Relaxed structures: Nb3Rh

In Nb3Rh, every Nb atom was replaced by Ti, Mo or Ta. Each began in the structure of Nb3Rh, and the atoms and the lattice relaxed within its symmetry.

Nb3Rh (Pm-3n), relaxed in OFR2 (VASP):
{"group": "Pm-3n", "cell": {"a": 5.117}, "sites": [["Nb", "6c", 0, 0.5, 0.25], ["Rh", "2a", 0, 0, 0]]}

Nb3Rh (Pm-3n), relaxed in LAK (VASP):
{"group": "Pm-3n", "cell": {"a": 5.248}, "sites": [["Nb", "6c", 0, 0.5, 0.25], ["Rh", "2a", 0, 0, 0]]}

Ti3Rh (Pm-3n), relaxed in PBEsol (VASP):
{"group": "Pm-3n", "cell": {"a": 4.953}, "sites": [["Rh", "2a", 0, 0, 0], ["Ti", "6c", 0, 0.5, 0.25]]}

Ti3Rh (Pm-3n), relaxed in LDA (ABINIT):
{"group": "Pm-3n", "cell": {"a": 4.906}, "sites": [["Rh", "2a", 0, 0, 0], ["Ti", "6c", 0, 0.5, 0.25]]}

Ti3Rh (Pm-3n), relaxed in OFR2 (VASP):
{"group": "Pm-3n", "cell": {"a": 4.977}, "sites": [["Rh", "2a", 0, 0, 0], ["Ti", "6c", 0, 0.5, 0.25]]}

Ti3Rh (Pm-3n), relaxed in LAK (VASP):
{"group": "Pm-3n", "cell": {"a": 5.071}, "sites": [["Rh", "2a", 0, 0, 0], ["Ti", "6c", 0, 0.5, 0.25]]}

Mo3Rh (Pm-3n), relaxed in LAK (VASP):
{"group": "Pm-3n", "cell": {"a": 5.027}, "sites": [["Mo", "6c", 0, 0.5, 0.25], ["Rh", "2a", 0, 0, 0]]}

Ta3Rh (Pm-3n), relaxed in LDA (ABINIT):
{"group": "Pm-3n", "cell": {"a": 5.062}, "sites": [["Rh", "2a", 0, 0, 0], ["Ta", "6c", 0, 0.5, 0.25]]}

Ta3Rh (Pm-3n), relaxed in OFR2 (VASP):
{"group": "Pm-3n", "cell": {"a": 5.118}, "sites": [["Rh", "2a", 0, 0, 0], ["Ta", "6c", 0, 0.5, 0.25]]}

Ta3Rh (Pm-3n), relaxed in LAK (VASP):
{"group": "Pm-3n", "cell": {"a": 5.208}, "sites": [["Rh", "2a", 0, 0, 0], ["Ta", "6c", 0, 0.5, 0.25]]}

Mo3Rh (Pm-3n), held on the lattice of Nb3Rh, relaxed in r2SCAN (VASP):
{"group": "Pm-3n", "cell": {"a": 5.145}, "sites": [["Mo", "6c", 0, 0.5, 0.25], ["Rh", "2a", 0, 0, 0]]}

Mo3Rh (Pm-3n), held on the lattice of Nb3Rh, relaxed in PBEsol (VASP):
{"group": "Pm-3n", "cell": {"a": 5.104}, "sites": [["Mo", "6c", 0, 0.5, 0.25], ["Rh", "2a", 0, 0, 0]]}

Mo3Rh (Pm-3n), held on the lattice of Nb3Rh, relaxed in LDA (ABINIT):
{"group": "Pm-3n", "cell": {"a": 5.076}, "sites": [["Mo", "6c", 0, 0.5, 0.25], ["Rh", "2a", 0, 0, 0]]}

Mo3Rh (Pm-3n), held on the lattice of Nb3Rh, relaxed in OFR2 (VASP):
{"group": "Pm-3n", "cell": {"a": 5.117}, "sites": [["Mo", "6c", 0, 0.5, 0.25], ["Rh", "2a", 0, 0, 0]]}

Mo3Rh (Pm-3n), held on the lattice of Nb3Rh, relaxed in LAK (VASP):
{"group": "Pm-3n", "cell": {"a": 5.248}, "sites": [["Mo", "6c", 0, 0.5, 0.25], ["Rh", "2a", 0, 0, 0]]}
